Relaxed structures: Ba2BiNbO6

In Ba2BiNbO6, every Bi atom was replaced by Sc, Ru or La. Each began in the structure of Ba2BiNbO6, and the atoms and the lattice relaxed within its symmetry.

Ba2BiNbO6 (Pmm2), unstable to distortion according to a learned potential, relaxed in PBEsol (VASP):
{"group": "Pmm2", "cell": {"a": 4.079, "b": 7.992, "c": 5.295}, "sites": [["Ba", "2g", 0, 0.2542, 0.8634], ["Bi", "1d", 0.5, 0.5, 0.4022], ["Nb", "1c", 0.5, 0, 0.3888], ["O", "1a", 0, 0, 0.4268], ["O", "1b", 0, 0.5, 0.5613], ["O", "1c", 0.5, 0, 0.0406], ["O", "1d", 0.5, 0.5, 0.9876], ["O", "2h", 0.5, 0.2137, 0.5427]]}

Ba2ScNbO6 (Pmm2), relaxed in PBEsol (VASP):
{"group": "Pmm2", "cell": {"a": 4.083, "b": 8.223, "c": 4.128}, "sites": [["Ba", "2g", 0, 0.2704, 0.9536], ["Nb", "1c", 0.5, 0, 0.4343], ["O", "1a", 0, 0, 0.4672], ["O", "1b", 0, 0.5, 0.4614], ["O", "1c", 0.5, 0, 0.9738], ["O", "1d", 0.5, 0.5, 0.9635], ["O", "2h", 0.5, 0.2347, 0.4752], ["Sc", "1d", 0.5, 0.5, 0.4618]]}

Ba2LaNbO6 (Pmm2), unstable to distortion according to a learned potential, relaxed in PBEsol (VASP):
{"group": "Pmm2", "cell": {"a": 4.068, "b": 7.949, "c": 5.455}, "sites": [["Ba", "2g", 0, 0.2539, 0.8566], ["La", "1d", 0.5, 0.5, 0.3961], ["Nb", "1c", 0.5, 0, 0.3904], ["O", "1a", 0, 0, 0.4276], ["O", "1b", 0, 0.5, 0.563], ["O", "1c", 0.5, 0, 0.0514], ["O", "1d", 0.5, 0.5, 0.9843], ["O", "2h", 0.5, 0.2123, 0.5468]]}
